Relaxed structures: Nb2O5

In Nb2O5, one Nb atom in 8 was replaced by Gd or Er. All runs used one cell of 28 atoms, in which the atoms and the lattice relaxed.

Nb2O5 (C2/c), relaxed in PBEsol (our DFT code):
{"group": "C2/c", "cell": {"a": 12.787, "b": 4.887, "c": 5.552, "beta": 104.36}, "sites": [["Nb", "8f", 0.1406, 0.2414, 0.2546], ["O", "4e", 0, 0.1058, 0.25], ["O", "8f", 0.1107, 0.448, 0.9766], ["O", "8f", 0.2056, 0.0703, 0.628]]}

Gd substituting for Nb in Nb2O5 (C2/c), 1 in 8, spin-polarized, relaxed in PBEsol (our DFT code):
28
Lattice="-6.4698 2.4603 0.0424 1.516 4.9502 -5.4818 1.5028 -4.9245 -5.4616" pbc="T T T"
Nb -1.993 1.305 -9.534
O -3.794 1.981 -9.387
O -0.224 0.304 -8.946
O -2.728 -0.295 -8.338
O 0.868 2.681 -8.071
O -1.62 1.986 -7.61
Nb -2.777 -1.226 -6.803
O 1.604 0.314 -6.828
Nb -0.001 1.208 -6.799
Gd -2.877 3.604 -6.778
O -1.048 -0.324 -6.085
O -0.834 4.693 -6.057
O -3.475 0.384 -5.68
O -3.632 5.324 -5.601
O 0.052 -2.653 -5.321
O 0.021 2.267 -5.306
O -2.472 -2.111 -4.76
O -2.457 2.828 -4.653
Nb -0.701 -1.275 -4.089
O 1.08 -0.536 -4.054
Nb -3.565 1.357 -4.137
Nb -0.621 3.759 -4.071
O -1.757 0.328 -3.373
O -3.861 -0.22 -3.069
O -0.717 2.681 -2.613
O -3.242 2.161 -2.014
Nb -1.448 1.21 -1.35
O -6.096 3.07 -1.288

Gd substituting for Nb in Nb2O5 (C2/c), 1 in 8, spin-polarized, relaxed in r2SCAN (VASP):
28
Lattice="-6.4258 2.4419 0.0568 1.5449 4.9851 -5.5431 1.4904 -4.9249 -5.503" pbc="T T T"
Nb -1.939 1.322 -9.608
O -3.74 2.01 -9.426
O -0.187 0.345 -9.003
O -2.717 -0.326 -8.433
O 1.01 2.707 -8.104
O -1.579 2.023 -7.663
Nb -2.788 -1.266 -6.924
Nb 0.062 1.347 -6.865
O 1.558 0.274 -6.805
Gd -2.884 3.629 -6.848
O -1.036 -0.279 -6.114
O -0.799 4.734 -6.139
O -3.232 0.377 -5.763
O -3.596 5.371 -5.642
O 0.05 -2.603 -5.394
O 0.059 2.299 -5.325
O -2.428 -2.134 -4.768
O -2.436 2.849 -4.68
Nb -3.478 1.356 -4.172
Nb -0.704 -1.285 -4.073
O 1.118 -0.575 -4.106
Nb -0.593 3.783 -4.058
O -1.749 0.274 -3.388
O -3.992 -0.282 -3.202
O -0.682 2.712 -2.624
O -3.227 2.121 -2.065
O 0.365 0.598 -1.365
Nb -1.476 1.209 -1.35

Er substituting for Nb in Nb2O5 (C2/c), 1 in 8, spin-polarized, relaxed in PBEsol (our DFT code):
28
Lattice="-6.438 2.4465 -0.014 1.4615 4.9259 -5.4472 1.4415 -4.9113 -5.439" pbc="T T T"
Nb -2.078 1.302 -9.505
O -3.877 1.947 -9.469
O -0.283 0.315 -8.894
O -2.793 -0.273 -8.325
O 0.739 2.69 -8.062
O -1.713 2.03 -7.59
Nb -2.824 -1.241 -6.807
O 1.672 0.415 -6.808
Nb -0.014 1.163 -6.82
Er -2.81 3.616 -6.678
O -1.052 -0.338 -6.112
O -0.918 4.634 -6.07
O -3.511 0.34 -5.649
O -3.6 5.269 -5.601
O 0.002 -2.675 -5.314
O -0.043 2.238 -5.338
O -2.52 -2.105 -4.773
O -2.519 2.804 -4.651
Nb -0.742 -1.241 -4.112
Nb -3.588 1.277 -4.099
Nb -0.662 3.731 -4.091
O 1.041 -0.531 -4.045
O -1.805 0.308 -3.386
O -4.086 -0.276 -3.03
O -0.726 2.67 -2.622
O -3.252 2.135 -2.017
Nb -1.451 1.214 -1.375
O 0.359 0.589 -1.344
